PtNi7 (P-6m2)

This crystal was modelled from PdNi7 (P-6m2) by replacing Pd by Pt.

PBEsol: plane-wave DFT, gave the structure
HISS: hybrid DFT, at the PBEsol geometry
MACE-MPA-0: machine-learned potential, relaxed for itself
r2SCAN: meta-GGA DFT, relaxed for itself

Computing times, on virtual CPUs of a shared AMD EPYC server
Method | k-points | One run
PBEsol | 9×9×10 | 2 min on 1 CPU
r2SCAN | 9×9×10 | 2.6 min on 1 CPU
HISS | 7×7×8 | 92 s on 12 CPUs
HSE06 | 7×7×8 | 3.1 min on 12 CPUs
MACE-MPA-0 | n/a | under 1 s on 1 CPU
PBEsol+DMFT (w2dynamics) | 12×12×12 | not given
One run is the wall time to compute the 8-atom cell from scratch, at fixed geometry with those k-points, plus any analysis of its bands, orbitals and charges, which differs between methods. DMFT's k-points and times are for primitive cells, which can have fewer atoms, and one run covers its bands and all the iterations of its loop.

HISS tends to make a metal's bands too wide and its moments too large, so a GGA is often nearer to measurement. HISS is a doubly range-separated hybrid on PBE, with exact exchange only at middle range. The density of states is a broadened average over interpolated bands, and can be 20% or more from the value at the Fermi level itself. The spins were started parallel, and another order may lie lower.

Hexagonal, P-6m2 (No. 187), with a = 5.003 Å, c = 4.095 Å
Ni 1e (2/3, 1/3, 0), 3j (0.1710, 0.3419, 0), 3k (0.5002, 0.0005, 1/2)
Pt 1b (0, 0, 1/2)

At 0 K, MACE-MPA-0 finds no imaginary vibration in a supercell of 64 atoms.

Property | PBEsol | HISS | MACE-MPA-0 | r2SCAN
Formation energy (eV/atom) | 0.007 | n/a | −0.007 | 0.013
Spin moment per atom (μB) | 0.60 | 0.82 | n/a | 0.70
Volume per atom (Å³) | 11.10 | n/a | 11.61 | 11.27
Bulk modulus (GPa) | n/a | n/a | 207 | n/a
Density of states at E_F (states/eV per atom) | 1.89 | 0.21 | n/a | 1.41

It has no band gap in PBEsol, and the states at the Fermi level are mainly Ni d. It has none in HISS either. Dynamical mean-field theory (PBEsol+DMFT in w2dynamics; U = 8.5 eV and J = 0.93 eV on Ni d) describes the paramagnet at 600 K. Such results depend on U and J. The paramagnet is a Fermi liquid. It has a mass enhancement of 2.2 and no large unscreened d moment.